Nb2TiRuO8 (P2/m)

The starting structure is that of RuO2 (P4_2/mnm), with 1/2 of the Ru replaced by Nb and 1/4 of the Ru replaced by Ti in one ordered arrangement.

Method
PBE: plane-wave DFT (VASP), gave the structure
SevenNet-l3i5: machine-learned potential, relaxed for itself

Computing times, on virtual CPUs of a shared server
Method | k-points | One run
PBE (VASP) | 7×11×4 | 2.4 min on 16 CPUs
TPSS (VASP) | 7×11×4 | 23 min on 12 CPUs
SevenNet-l3i5 | n/a | 1.1 s on 1 CPU
One run is the wall time to compute the 12-atom cell from scratch, at fixed geometry with those k-points, plus any analysis of its bands, orbitals and charges, which differs between methods.

The density of states is a broadened average over interpolated bands, and can be 20% or more from the value at the Fermi level itself. PBE often misses the gap of magnetic compounds like this one. The spins were started parallel, and another order may lie lower.

Structure
data_Nb2TiRuO8
_symmetry_space_group_name_H-M 'P2/m'
_symmetry_Int_Tables_number 10
_cell_length_a 4.746
_cell_length_b 3.023
_cell_length_c 9.549
_cell_angle_alpha 90
_cell_angle_beta 90.47
_cell_angle_gamma 90
loop_
_atom_site_label
_atom_site_fract_x
_atom_site_fract_y
_atom_site_fract_z
O1 0.2092 0.5 0.6021
O2 0.1892 0.5 0.0957
O3 0.2968 0 0.3447
O4 0.6968 0 0.147
Ti1 0 0 0
Nb1 0.5035 0.5 0.2537
Ru1 0 0 0.5

Stability
At 0 K, SevenNet-l3i5 finds it unstable, with imaginary vibration in a supercell of 48 atoms (down to 28i cm⁻¹).

Properties
Property | PBE | SevenNet-l3i5
Formation energy (eV/atom) | −2.357 | n/a
Spin moment per atom (μB) | 0.04 | n/a
Volume per atom (Å³) | 11.42 | 11.58
Bulk modulus (GPa) | n/a | 216
Density of states within 0.4 eV of E_F (states/eV per atom) | 0.37 | n/a

It has no band gap in PBE, and the states at the Fermi level are mainly Ru d and Nb d.